Relaxed structures: MnZn2Te3

A uniaxial stress strained MnZn2Te3 along [100]. Positive strain is tensile. Indices refer to the conventional cell of the ordered crystal (Imm2). On the cubic axes of the simpler crystal in which Mn and Zn aren't told apart, [100] is of the type <110>. The atoms and the rest of the lattice relaxed, so that the only stress is the imposed one.

MnZn2Te3 (Cm), -1.6% uniaxial strain along [100], spin-polarized, relaxed in PBE:
{"group": "Cm", "cell": {"a": 7.616, "b": 13.223, "c": 4.297, "beta": 124.3}, "sites": [["Mn", "2a", 0.0014, 0.5, 0.5008], ["Te", "2a", 0.242, 0, 0.7413], ["Te", "4b", 0.2511, 0.332, 0.7516], ["Zn", "4b", 0.0022, 0.168, 0.5024]]}

MnZn2Te3 (Cm), -0.8% uniaxial strain along [100], spin-polarized, relaxed in PBE:
{"group": "Cm", "cell": {"a": 7.613, "b": 13.219, "c": 4.332, "beta": 124.63}, "sites": [["Mn", "2a", 0.0006, 0.5, 0.5], ["Te", "2a", 0.2429, 0, 0.7421], ["Te", "4b", 0.2518, 0.332, 0.7522], ["Zn", "4b", 0.0015, 0.168, 0.5017]]}

MnZn2Te3 (Cm), +0.8% uniaxial strain along [100], spin-polarized, relaxed in PBE:
{"group": "Cm", "cell": {"a": 7.609, "b": 13.212, "c": 4.402, "beta": 125.29}, "sites": [["Mn", "2a", 0.4988, 0, 0.4983], ["Te", "2a", 0.2446, 0, 0.7439], ["Te", "4b", 0.253, 0.332, 0.7534], ["Zn", "4b", 0.0003, 0.1679, 0.5005]]}

MnZn2Te3 (Cm), +1.6% uniaxial strain along [100], spin-polarized, relaxed in PBE:
{"group": "Cm", "cell": {"a": 7.607, "b": 13.209, "c": 4.437, "beta": 125.63}, "sites": [["Mn", "2a", 0.4979, 0, 0.4973], ["Te", "2a", 0.2455, 0, 0.7447], ["Te", "4b", 0.2536, 0.3321, 0.754], ["Zn", "4b", 0.4998, 0.3321, 0.5]]}

MnZn2Te3 (Cm), +1.6% uniaxial strain along [100], other dimensions held, spin-polarized, relaxed in PBE:
{"group": "Cm", "cell": {"a": 7.651, "b": 13.215, "c": 4.437, "beta": 125.39}, "sites": [["Mn", "2a", 0.4978, 0, 0.4974], ["Te", "2a", 0.2452, 0, 0.7445], ["Te", "4b", 0.2536, 0.3321, 0.754], ["Zn", "4b", 0.4999, 0.332, 0.5001]]}
